Relaxed structures: CoSi2

In CoSi2, a fraction x of the Co atoms was replaced by Rh. Every composition used one cell of 12 atoms with 4 of these sites, and the atoms and the lattice relaxed.

CoSi2 (Fm-3m), relaxed in MS-B86bl (VASP):
{"group": "Fm-3m", "cell": {"a": 5.325}, "sites": [["Co", "4a", 0, 0, 0], ["Si", "8c", 0.25, 0.25, 0.25]]}

Co3RhSi8 (Pm-3m), relaxed in r2SCAN (VASP):
{"group": "Pm-3m", "cell": {"a": 5.393}, "sites": [["Co", "3c", 0, 0.5, 0.5], ["Rh", "1a", 0, 0, 0], ["Si", "8g", 0.2584, 0.2584, 0.2584]]}

Co3RhSi8 (Pm-3m), relaxed in PBEsol (VASP):
{"group": "Pm-3m", "cell": {"a": 5.391}, "sites": [["Co", "3c", 0, 0.5, 0.5], ["Rh", "1a", 0, 0, 0], ["Si", "8g", 0.2581, 0.2581, 0.2581]]}

Co3RhSi8 (Pm-3m), relaxed in MS-B86bl (VASP):
{"group": "Pm-3m", "cell": {"a": 5.405}, "sites": [["Co", "3c", 0, 0.5, 0.5], ["Rh", "1a", 0, 0, 0], ["Si", "8g", 0.2583, 0.2583, 0.2583]]}

CoRhSi4 (P4/mmm), relaxed in r2SCAN (VASP):
{"group": "P4/mmm", "cell": {"a": 3.765, "c": 5.771}, "sites": [["Co", "1d", 0.5, 0.5, 0.5], ["Rh", "1a", 0, 0, 0], ["Si", "4i", 0, 0.5, 0.2723]]}

CoRhSi4 (P4/mmm), relaxed in PBEsol (VASP):
{"group": "P4/mmm", "cell": {"a": 3.768, "c": 5.75}, "sites": [["Co", "1d", 0.5, 0.5, 0.5], ["Rh", "1a", 0, 0, 0], ["Si", "4i", 0, 0.5, 0.2714]]}

CoRhSi4 (P4/mmm), relaxed in LDA (GPAW):
{"group": "P4/mmm", "cell": {"a": 3.757, "c": 5.716}, "sites": [["Co", "1d", 0.5, 0.5, 0.5], ["Rh", "1a", 0, 0, 0], ["Si", "4i", 0, 0.5, 0.2715]]}

CoRhSi4 (P4/mmm), relaxed in MS-B86bl (VASP):
{"group": "P4/mmm", "cell": {"a": 3.774, "c": 5.774}, "sites": [["Co", "1d", 0.5, 0.5, 0.5], ["Rh", "1a", 0, 0, 0], ["Si", "4i", 0, 0.5, 0.2713]]}

CoRh3Si8 (Pm-3m), relaxed in PBEsol (VASP):
{"group": "Pm-3m", "cell": {"a": 5.556}, "sites": [["Co", "1b", 0.5, 0.5, 0.5], ["Rh", "3d", 0, 0, 0.5], ["Si", "8g", 0.2614, 0.2614, 0.2614]]}

CoRh3Si8 (Pm-3m), relaxed in MS-B86bl (VASP):
{"group": "Pm-3m", "cell": {"a": 5.572}, "sites": [["Co", "1b", 0.5, 0.5, 0.5], ["Rh", "3d", 0, 0, 0.5], ["Si", "8g", 0.2617, 0.2617, 0.2617]]}

RhSi2 (Fm-3m), relaxed in LDA (GPAW):
{"group": "Fm-3m", "cell": {"a": 5.617}, "sites": [["Rh", "4a", 0, 0, 0], ["Si", "8c", 0.25, 0.25, 0.25]]}

RhSi2 (Fm-3m), relaxed in MS-B86bl (VASP):
{"group": "Fm-3m", "cell": {"a": 5.651}, "sites": [["Rh", "4a", 0, 0, 0], ["Si", "8c", 0.25, 0.25, 0.25]]}
